Computed properties of IrRhHgGa (F-43m)

IrRhHgGa was modelled from IrRhZnGa (F-43m) by replacing Zn by Hg.

Structure relaxed by r2SCAN in our DFT code. Relaxed separately: the hybrid HSE06 (our DFT code) and PBEsol (our DFT code).

Computing times, on virtual CPUs of a shared AMD EPYC server
Method | k-points | One run
r2SCAN (our DFT code) | 11×11×11 | 44 s on 1 CPU
r2SCAN (GPAW) | 11×11×11 | not given
PBEsol (our DFT code) | 11×11×11 | 22 s on 1 CPU
MN12-L (VASP) | 11×11×11 | not given
MS2 (GPAW) | 11×11×11 | not given
HSE06 (our DFT code) | 9×9×9 | 45 s on 4 CPUs
RPA@r2SCAN (VASP) | n/a | not given
PBEsol+DMFT (w2dynamics) | 16×16×16 | not given
One run is the wall time to compute the 4-atom cell from scratch, at fixed geometry with those k-points, plus any analysis of its bands, orbitals and charges, which differs between methods. The RPA's time for a cell covers about twenty starts of its program, on the primitive cell and several k-meshes, which count as one run. DMFT's k-points and times are for primitive cells, which can have fewer atoms, and one run covers its bands and all the iterations of its loop.

HSE06 tends to make a metal's bands too wide and its moments too large, so a GGA is often nearer to measurement. The density of states is a broadened average over interpolated bands, and can be 20% or more from the value at the Fermi level itself.

The crystal is cubic (F-43m). Its primitive cell in JSON:
{"lattice_angstrom": [[-3.1328, -2.2152, -2.2152], [0.0, -4.4305, 0.0], [-3.1328, -2.2152, 2.2152]], "species": ["Hg", "Ga", "Rh", "Ir"], "fractional": [[0.75, 0.75, 0.75], [0.25, 0.25, 0.25], [0.0, 0.0, 0.0], [0.5, 0.5, 0.5]]}

Property | Method and value
Formation energy (eV/atom) | r2SCAN gives −0.031, HSE06 gives −0.173, PBEsol gives −0.048
Volume per atom (Å³) | r2SCAN gives 15.37, HSE06 gives 15.28, PBEsol gives 15.16
Bulk modulus (GPa) | HSE06 gives 205, PBEsol gives 209
Density of states at E_F (states/eV per atom) | r2SCAN gives 0.34, HSE06 gives 0.27, PBEsol gives 0.36
Shear modulus (GPa) | HSE06 gives 42, PBEsol gives 31
Debye temperature from elasticity (K) | HSE06 gives 224, PBEsol gives 193

It has no band gap in r2SCAN, and the states at the Fermi level are mainly Rh d and Ir d. It has none in HSE06 either. Local-orbital vdW-DF2 in the program SIESTA disagrees on the volume per atom, giving 17.68 Å³. Dynamical mean-field theory (PBEsol+DMFT in w2dynamics; U = 4.5 eV and J = 0.67 eV on Rh d) describes the paramagnet at 600 K. Such results depend on U and J. The paramagnet is a Fermi liquid. It has a mass enhancement of 1.1 and no large unscreened d moment.

At 0 K, r2SCAN finds no imaginary vibration at the zone centre, though local-orbital vdW-DF2 in the program SIESTA finds it unstable against strain. The RPA's numerical error is about 5 meV per atom in a crystal with a clear gap and 15 in one without, or at times three times that, so it doesn't resolve smaller differences. In RPA@r2SCAN (VASP), at the r2SCAN geometry, this crystal's formation energy from the elements is −0.088 eV/atom.